TaSnSi8C10 (Pm)

This crystal was derived from SnSi4C5 (R3m; itself made from SiC by substitution) by replacing 50% of the Sn by Ta in an ordered pattern.

How was it computed?
We optimised the atoms and lattice with plane-wave PBE in VASP, keeping the symmetry. For comparison we relaxed it with the machine-learned potential MACE-MPA-0.

Computing times, on virtual CPUs of a shared server
Method | k-points | One run
PBE (VASP) | 11×6×3 | 3.3 min on 4 CPUs
MACE-MPA-0 | n/a | under 1 s on 1 CPU
One run is the wall time to compute the 20-atom cell from scratch, at fixed geometry with those k-points, plus any analysis of its bands, orbitals and charges, which differs between methods.

The density of states is a broadened average over interpolated bands, and can be 20% or more from the value at the Fermi level itself. The formation energy's elemental references include diamond-cubic C.

What does the calculation predict?
Formation energy (eV/atom): PBE gives −0.012, MACE-MPA-0 gives −0.047
Volume per atom (Å³): PBE gives 11.42, MACE-MPA-0 gives 11.47
Bulk modulus (GPa): MACE-MPA-0 gives 189
Density of states within 0.4 eV of E_F (states/eV per atom): PBE gives 0.15

It has no band gap in PBE.

What is known of its stability?
At 0 K, MACE-MPA-0 finds no imaginary vibration in a supercell of 80 atoms. Its PBE energy of mixing from SnSi4C5 and TaSi4C5 in the R3m structure is +8 meV/atom.

Where are the atoms?
The crystal is monoclinic (Pm). Its primitive cell in fractional coordinates:
a, b, c = 3.16, 5.443, 13.415 Å; α, β, γ = 98.09°, 90°, 90°
C 0 0.1317 0.399
C 0.5 0.631 0.3991
C 0.5 0.8994 0.2098
C 0 0.3998 0.2094
C 0.5 0.0892 0.7783
C 0 0.6134 0.7749
C 0 0.8634 0.5887
C 0.5 0.363 0.5894
C 0 0.0007 0.0188
C 0.5 0.5035 0.0223
Si 0 0.0813 0.2554
Si 0.5 0.5824 0.2555
Si 0.5 0.8564 0.065
Si 0 0.3468 0.0655
Si 0.5 0.046 0.6357
Si 0 0.5452 0.6346
Si 0 0.8137 0.4449
Si 0.5 0.3133 0.4453
Ta 0 0.9546 0.852
Sn 0.5 0.4651 0.8565